Relaxed structures: TiSnS2Se2

A uniaxial stress strained TiSnS2Se2 along [010]. Positive strain is tensile. Indices refer to the conventional cell of the ordered crystal (C2/m). The atoms and the rest of the lattice relaxed, so that the only stress is the imposed one.

TiSnS2Se2 (C2/m), relaxed in vdW-DF (SIESTA):
{"group": "C2/m", "cell": {"a": 14.172, "b": 3.692, "c": 6.676, "beta": 115.81}, "sites": [["S", "4i", 0.1076, 0, 0.7486], ["Se", "4i", 0.129, 0.5, 0.3028], ["Sn", "2a", 0, 0, 0], ["Ti", "2d", 0, 0.5, 0.5]]}

TiSnS2Se2 (C2/m), +1% uniaxial strain along [010], relaxed in PBE+D3(BJ) (VASP):
{"group": "C2/m", "cell": {"a": 13.077, "b": 3.616, "c": 6.436, "beta": 118.8}, "sites": [["S", "4i", 0.1181, 0, 0.7668], ["Se", "4i", 0.1395, 0.5, 0.319], ["Sn", "2a", 0, 0, 0], ["Ti", "2d", 0, 0.5, 0.5]]}

TiSnS2Se2 (C2/m), +1% uniaxial strain along [010], relaxed in vdW-DF (SIESTA):
{"group": "C2/m", "cell": {"a": 14.148, "b": 3.729, "c": 6.662, "beta": 116.36}, "sites": [["S", "4i", 0.1079, 0, 0.7499], ["Se", "4i", 0.1291, 0.5, 0.3041], ["Sn", "2a", 0, 0, 0], ["Ti", "2d", 0, 0.5, 0.5]]}

TiSnS2Se2 (C2/m), +2% uniaxial strain along [010], relaxed in PBE+D3(BJ) (VASP):
{"group": "C2/m", "cell": {"a": 13.065, "b": 3.651, "c": 6.421, "beta": 119.18}, "sites": [["S", "4i", 0.1182, 0, 0.7674], ["Se", "4i", 0.1395, 0.5, 0.3197], ["Sn", "2a", 0, 0, 0], ["Ti", "2d", 0, 0.5, 0.5]]}

TiSnS2Se2 (C2/m), +2% uniaxial strain along [010], relaxed in vdW-DF (SIESTA):
{"group": "C2/m", "cell": {"a": 14.115, "b": 3.766, "c": 6.648, "beta": 116.76}, "sites": [["S", "4i", 0.108, 0, 0.7506], ["Se", "4i", 0.1292, 0.5, 0.3049], ["Sn", "2a", 0, 0, 0], ["Ti", "2d", 0, 0.5, 0.5]]}

TiSnS2Se2 (C2/m), +3% uniaxial strain along [010], relaxed in PBE+D3(BJ) (VASP):
{"group": "C2/m", "cell": {"a": 13.022, "b": 3.687, "c": 6.406, "beta": 119.3}, "sites": [["S", "4i", 0.1182, 0, 0.4684], ["Se", "4i", 0.1396, 0.5, 0.9585], ["Sn", "2a", 0, 0, 0], ["Ti", "2d", 0, 0.5, 0.5]]}

TiSnS2Se2 (C2/m), +3% uniaxial strain along [010], relaxed in vdW-DF (SIESTA):
{"group": "C2/m", "cell": {"a": 14.092, "b": 3.803, "c": 6.635, "beta": 117.14}, "sites": [["S", "4i", 0.1082, 0, 0.7514], ["Se", "4i", 0.1293, 0.5, 0.3059], ["Sn", "2a", 0, 0, 0], ["Ti", "2d", 0, 0.5, 0.5]]}

TiSnS2Se2 (C2/m), +3% uniaxial strain along [010], other dimensions held, relaxed in PBE+D3(BJ) (VASP):
{"group": "C2/m", "cell": {"a": 13.095, "b": 3.687, "c": 6.45, "beta": 118.39}, "sites": [["S", "4i", 0.1161, 0, 0.7621], ["Se", "4i", 0.1377, 0.5, 0.3142], ["Sn", "2a", 0, 0, 0], ["Ti", "2d", 0, 0.5, 0.5]]}

TiSnS2Se2 (C2/m), +3% uniaxial strain along [010], other dimensions held, relaxed in vdW-DF (SIESTA):
{"group": "C2/m", "cell": {"a": 14.165, "b": 3.803, "c": 6.675, "beta": 115.75}, "sites": [["S", "4i", 0.1059, 0, 0.7446], ["Se", "4i", 0.1272, 0.5, 0.2987], ["Sn", "2a", 0, 0, 0], ["Ti", "2d", 0, 0.5, 0.5]]}
